Monoclinic Ce2Pt2CdPb from first principles

The starting structure is that of CeCoAl (C2/m), with Co replaced by Pt and Al replaced by equal parts of Cd and Pb in one ordered arrangement.

How was it computed?
PBE: plane-wave DFT (VASP), gave the structure
MACE-MPA-0: machine-learned potential, relaxed for itself

Computing times, on virtual CPUs of a shared server
Method | k-points | One run
PBE (VASP) | 9×9×7 | 6.1 min on 16 CPUs
MACE-MPA-0 | n/a | under 1 s on 1 CPU
One run is the wall time to compute the 6-atom cell from scratch, at fixed geometry with those k-points, plus any analysis of its bands, orbitals and charges, which differs between methods.

The density of states is a broadened average over interpolated bands, and can be 20% or more from the value at the Fermi level itself. The spins were started parallel, and another order may lie lower. The k-mesh alone can make changes of about 3% in the density of states, so its trend here is hardly resolved. A review of the runs doubts the density of states, as the average over energy may be far from the value at the Fermi level itself, and can even change the other way.

Where are the atoms?
The crystal is monoclinic (Cm). Its primitive cell in extended XYZ format, in Å:
6
Lattice="2.2666 6.1577 0.0018 -2.2666 6.1577 0.0018 0 -0.813 5.3211" pbc="T T T"
Cd 0 6.523 4.17
Ce 0 10.06 3.725
Ce 0 1.417 1.597
Pt 0 2.067 4.338
Pt 0 9.375 0.984
Pb 0 5.066 1.161

What is known of its stability?
At 0 K, MACE-MPA-0 finds no imaginary vibration in a supercell of 48 atoms.

What does the calculation predict?
Property | Method and value
Formation energy (eV/atom) | PBE gives −0.698, MACE-MPA-0 gives −0.730
Spin moment per atom (μB) | PBE gives 0.22
Volume per atom (Å³) | PBE gives 24.76, MACE-MPA-0 gives 24.74
Bulk modulus (GPa) | MACE-MPA-0 gives 64
Density of states at E_F (states/eV per atom) | PBE gives 2.25

It has no band gap in PBE, and the states at the Fermi level are mainly Ce f.